Computed properties of Ca2Rh3Cu (R-3m)

This crystal was derived from Ca2Rh3Ni (R-3m) by replacing Ni by Cu.

r2SCAN: meta-GGA DFT (our DFT code), gave the structure
PBEsol: plane-wave DFT (our DFT code), relaxed for itself
PET-OMat-S: machine-learned potential, relaxed for itself
vdW-DF-cx: plane-wave DFT (VASP), at the r2SCAN geometry

Computing times, on virtual CPUs of a shared Intel Xeon server
Method | k-points | One run
r2SCAN (our DFT code) | 9×9×9 | 88 s on 1 CPU
PBEsol (our DFT code) | 9×9×9 | 63 s on 1 CPU
vdW-DF-cx (VASP) | 9×9×9 | not given
MGGAC (VASP) | 9×9×9 | not given
r2SCAN+rVV10 (our DFT code) | 9×9×9 | 2.8 min on 1 CPU
PET-OMat-S | n/a | under 1 s on 1 CPU
One run is the wall time to compute the 6-atom cell from scratch, at fixed geometry with those k-points, plus any analysis of its bands, orbitals and charges, which differs between methods.

The density of states is a broadened average over interpolated bands, and can be 20% or more from the value at the Fermi level itself.

{"space_group": "R-3m (No. 166, hexagonal axes)", "abc_angstrom": [5.334, 5.334, 12.585], "angles": [90, 90, 120], "sites": [["Ca", "6c", 0, 0, 0.3753], ["Cu", "3a", 0, 0, 0], ["Rh", "9d", 0, 0.5, 0.5]]}

Property | r2SCAN | PBEsol | PET-OMat-S | vdW-DF-cx
Formation energy (eV/atom) | −0.397 | −0.339 | −0.373 | n/a
Volume per atom (Å³) | 17.23 | 16.89 | 17.67 | n/a
Bulk modulus (GPa) | n/a | 125 | 107 | n/a
Density of states at E_F (states/eV per atom) | 0.91 | 0.98 | n/a | 1.00
Shear modulus (GPa) | n/a | 49 | 47 | n/a
Debye temperature from elasticity (K) | n/a | 335 | 328 | n/a
Highest phonon at Γ (cm⁻¹) | 256 | 266 | 251 | n/a

It has no band gap in r2SCAN, and the states at the Fermi level are mainly Rh d.

At 0 K, r2SCAN finds no imaginary vibration at the zone centre.